Computed properties of Rb2KInI2Br2 (P2/m)

This crystal was derived from Rb2TlInBr4 (P2/m) by replacing Tl by K, then replacing 50% of the Br by I in an ordered pattern.

How was it computed?
We optimised the atoms and lattice with plane-wave HSE06 in our DFT code, keeping the symmetry. For comparison we relaxed it with r2SCAN (our DFT code) and the hybrid r2SCAN0+SOC (our DFT code).

Computing times, on virtual CPUs of a shared Intel Xeon server
Method | k-points | One run
HSE06 (our DFT code) | 3×5×3 | 96 s on 2 CPUs
r2SCAN (our DFT code) | 3×5×3 | 89 s on 1 CPU
LAK (VASP) | 3×5×3 | not given
mTASK (VASP) | 3×5×3 | not given
r2SCAN0+SOC (our DFT code) | 2×3×2 | 3 min on 4 CPUs
One run is the wall time to compute the 8-atom cell from scratch, at fixed geometry with those k-points, plus any analysis of its bands, orbitals and charges, which differs between methods. Semilocal runs correct the energies, forces and stresses of r2SCAN0+SOC (our DFT code) for a coarse k-mesh, and a single run's time leaves them out.

The formation energy's elemental references include the Br2 molecule and the I2 molecule. r2SCAN0 is a global hybrid on r2SCAN. r2SCAN0 typically makes a semiconductor's gap 0.7 eV too wide.

Where are the atoms?
The crystal is monoclinic, P2/m (No. 10), with a = 8.664 Å, b = 5.000 Å, c = 8.684 Å, β = 109.5°. Its sites are Br 2m (0.741, 0, 0.246); I 2n (0.263, 1/2, 0.254); Rb 1a (0, 0, 0), 1f (0, 1/2, 1/2); In 1g (1/2, 0, 1/2); K 1e (1/2, 1/2, 0). K has 4 Br at 3.49 and 2 I at 3.48 Å; In has 2 Br at 3.51 and 4 I at 3.48 Å.

What does the calculation predict?
Band gap (eV): HSE06 gives 3.73, r2SCAN gives 3.31, r2SCAN0+SOC gives 4.50
Formation energy (eV/atom): HSE06 gives −1.511, r2SCAN gives −1.629
Volume per atom (Å³): HSE06 gives 44.33, r2SCAN gives 43.37, r2SCAN0+SOC gives 43.27
Harmonic-mean electron mass (m_e): r2SCAN gives 0.533

In HSE06 the gap is nearly direct.

What is known of its stability?
At 0 K, HSE06 finds a vibration that is very soft or unstable, though r2SCAN finds no imaginary vibration at the zone centre. Its HSE06 energy of mixing from Rb2KInBr4 and Rb2KInI4 in the P2/m structure is +13 meV/atom.